Relaxed structures: Ti2AlSn

One point defect at a time was put into Ti2AlSn: Al interstitial; C interstitial. The perfect cell has 32 atoms. Its lattice was held, and the atoms relaxed.

A neutral Al interstitial in Ti2AlSn (P4/mmm), 32-atom cell, relaxed in r2SCAN:
{"group": "I4/mmm", "cell": {"a": 11.57, "c": 8.336}, "sites": [["Al", "2a", 0, 0, 0], ["Al", "4c", 0, 0.5, 0], ["Al", "4e", 0, 0, 0.3487], ["Al", "8h", 0.2429, 0.2429, 0.5], ["Sn", "8i", 0, 0.2569, 0], ["Sn", "8j", 0, 0.24, 0.5], ["Ti", "16k", 0.1198, 0.3802, 0.25], ["Ti", "16m", 0.1395, 0.1395, 0.2289]]}

A neutral Al interstitial in Ti2AlSn (P4/mmm), 32-atom cell, relaxed in PBEsol:
{"group": "I4/mmm", "cell": {"a": 11.5, "c": 8.262}, "sites": [["Al", "2a", 0, 0, 0], ["Al", "4c", 0, 0.5, 0], ["Al", "4e", 0, 0, 0.3472], ["Al", "8h", 0.2429, 0.2429, 0.5], ["Sn", "8i", 0, 0.2565, 0], ["Sn", "8j", 0, 0.2397, 0.5], ["Ti", "16k", 0.1196, 0.3804, 0.25], ["Ti", "16m", 0.1404, 0.1404, 0.2293]]}

A neutral Al interstitial in Ti2AlSn (P4/mmm), 32-atom cell, relaxed in r2SCAN+rVV10:
{"group": "I4/mmm", "cell": {"a": 11.542, "c": 8.311}, "sites": [["Al", "2a", 0, 0, 0], ["Al", "4c", 0, 0.5, 0], ["Al", "4e", 0, 0, 0.3489], ["Al", "8h", 0.2429, 0.2429, 0.5], ["Sn", "8i", 0, 0.2568, 0], ["Sn", "8j", 0, 0.2399, 0.5], ["Ti", "16k", 0.1199, 0.3801, 0.25], ["Ti", "16m", 0.1395, 0.1395, 0.2289]]}

A neutral C interstitial in Ti2AlSn (P4/mmm), 32-atom cell, relaxed in r2SCAN:
{"group": "I4/mmm", "cell": {"a": 11.57, "c": 8.336}, "sites": [["Al", "4d", 0, 0.5, 0.25], ["Al", "4e", 0, 0, 0.2477], ["Al", "8f", 0.25, 0.25, 0.25], ["C", "2b", 0, 0, 0.5], ["Sn", "16n", 0, 0.2513, 0.2495], ["Ti", "8h", 0.124, 0.124, 0], ["Ti", "8h", 0.1287, 0.1287, 0.5], ["Ti", "16l", 0.1233, 0.3756, 0]]}

A neutral C interstitial in Ti2AlSn (P4/mmm), 32-atom cell, relaxed in PBEsol:
{"group": "I4/mmm", "cell": {"a": 11.5, "c": 8.262}, "sites": [["Al", "4d", 0, 0.5, 0.25], ["Al", "4e", 0, 0, 0.2465], ["Al", "8f", 0.25, 0.25, 0.25], ["C", "2b", 0, 0, 0.5], ["Sn", "16n", 0, 0.2512, 0.2495], ["Ti", "8h", 0.124, 0.124, 0], ["Ti", "8h", 0.1287, 0.1287, 0.5], ["Ti", "16l", 0.1233, 0.3756, 0]]}

A neutral C interstitial in Ti2AlSn (P4/mmm), 32-atom cell, relaxed in r2SCAN+rVV10:
{"group": "I4/mmm", "cell": {"a": 11.542, "c": 8.311}, "sites": [["Al", "4d", 0, 0.5, 0.25], ["Al", "4e", 0, 0, 0.2475], ["Al", "8f", 0.25, 0.25, 0.25], ["C", "2b", 0, 0, 0.5], ["Sn", "16n", 0, 0.2513, 0.2495], ["Ti", "8h", 0.1241, 0.1241, 0], ["Ti", "8h", 0.1289, 0.1289, 0.5], ["Ti", "16l", 0.1233, 0.3756, 0]]}
